Relaxed structures: AuCu3Sn4

Hydrostatic pressure was applied to AuCu3Sn4. The atoms and the lattice relaxed at each pressure.

AuCu3Sn4 (P2/m), at 1.5 GPa, relaxed in PBE (VASP):
{"group": "P2/m", "cell": {"a": 5.19, "b": 4.238, "c": 7.317, "beta": 90.32}, "sites": [["Au", "1a", 0, 0, 0], ["Cu", "1d", 0.5, 0, 0], ["Cu", "1f", 0, 0.5, 0.5], ["Cu", "1h", 0.5, 0.5, 0.5], ["Sn", "2m", 0.25, 0, 0.3448], ["Sn", "2n", 0.2695, 0.5, 0.8251]]}

AuCu3Sn4 (P2/m), at 3 GPa, relaxed in PBE (VASP):
{"group": "P2/m", "cell": {"a": 5.162, "b": 4.21, "c": 7.279, "beta": 90.34}, "sites": [["Au", "1a", 0, 0, 0], ["Cu", "1d", 0.5, 0, 0], ["Cu", "1f", 0, 0.5, 0.5], ["Cu", "1h", 0.5, 0.5, 0.5], ["Sn", "2m", 0.2503, 0, 0.3446], ["Sn", "2n", 0.2699, 0.5, 0.8248]]}

AuCu3Sn4 (P2/m), at 4.5 GPa, relaxed in PBE (VASP):
{"group": "P2/m", "cell": {"a": 5.136, "b": 4.181, "c": 7.25, "beta": 90.37}, "sites": [["Au", "1a", 0, 0, 0], ["Cu", "1d", 0.5, 0, 0], ["Cu", "1f", 0, 0.5, 0.5], ["Cu", "1h", 0.5, 0.5, 0.5], ["Sn", "2m", 0.2505, 0, 0.3442], ["Sn", "2n", 0.2702, 0.5, 0.8242]]}
